Computed properties of HfTi2PdNi3As4 (Pm)

The starting structure is a calculated one from the Open Quantum Materials Database.

Method
r2SCAN: meta-GGA DFT (our DFT code), gave the structure
HSE06: hybrid DFT (our DFT code), relaxed for itself
PBEsol: plane-wave DFT (our DFT code), relaxed for itself

Computing times, on virtual CPUs of a shared AMD EPYC server
Method | k-points | One run
r2SCAN (our DFT code) | 5×8×4 | 2.5 min on 1 CPU
PBEsol (our DFT code) | 5×8×4 | 99 s on 1 CPU
LAK (VASP) | 5×8×4 | not given
MS-B86bl (VASP) | 5×8×4 | not given
HSE06 (our DFT code) | 5×8×4 | 4.4 min on 6 CPUs
HSE03 (our DFT code) | 5×8×4 | 2.9 min on 6 CPUs
PBEsol+DMFT (w2dynamics) | 10×6×6 | not given
One run is the wall time to compute the 11-atom cell from scratch, at fixed geometry with those k-points, plus any analysis of its bands, orbitals and charges, which differs between methods. DMFT's k-points and times are for primitive cells, which can have fewer atoms, and one run covers its bands and all the iterations of its loop.

The properties listed below are for a state with no moment on Ni. HSE06 tends to make a metal's bands too wide and its moments too large, so a GGA is often nearer to measurement. The density of states is a broadened average over interpolated bands, and can be 20% or more from the value at the Fermi level itself.

Structure
Monoclinic, Pm (No. 6), with a = 6.317 Å, b = 3.748 Å, c = 7.220 Å, β = 90.3°
Ti 1b (0.930, 1/2, 0.617), 1b (0.446, 1/2, 1/2)
Ni 1a (0.624, 0, 0.745), 1a (0.086, 0, 0.369), 1b (0.840, 1/2, 0.252)
As 1a (0.711, 0, 0.419), 1a (0.221, 0, 0.668), 1b (0.712, 1/2, 0.932), 1b (0.230, 1/2, 0.212)
Pd 1b (0.324, 1/2, 0.881)
Hf 1a (0.000, 0, 0.001)

Stability
At 0 K, PBEsol finds no imaginary vibration at the zone centre.

Properties
Formation energy (eV/atom): r2SCAN gives −0.783, HSE06 gives −0.855, PBEsol gives −0.769
Volume per atom (Å³): r2SCAN gives 15.54, HSE06 gives 15.42, PBEsol gives 15.22
Bulk modulus (GPa): r2SCAN gives 147, PBEsol gives 152
Density of states within 0.4 eV of E_F (states/eV per atom): r2SCAN gives 0.36, HSE06 gives 0.18, PBEsol gives 0.40
Shear modulus (GPa): r2SCAN gives 66, PBEsol gives 68
Debye temperature from elasticity (K): r2SCAN gives 375, PBEsol gives 380

It has no band gap in r2SCAN, and the states at the Fermi level are mainly Ti d and Ni d. It has none in HSE06 or HSE03 either. Dynamical mean-field theory (PBEsol+DMFT in w2dynamics; U = 8.5 eV and J = 0.93 eV on Ni d; U = 5.1 eV and J = 0.7 eV on Pd d; U = 3.7 eV and J = 0.57 eV on Ti d; a static U of 2 eV on As p) describes the paramagnet at 600 K. Such results depend on U and J, and some true Mott insulators stay metals. The paramagnet is a Fermi liquid. It has a mass enhancement of 1.2 and no large unscreened d moment.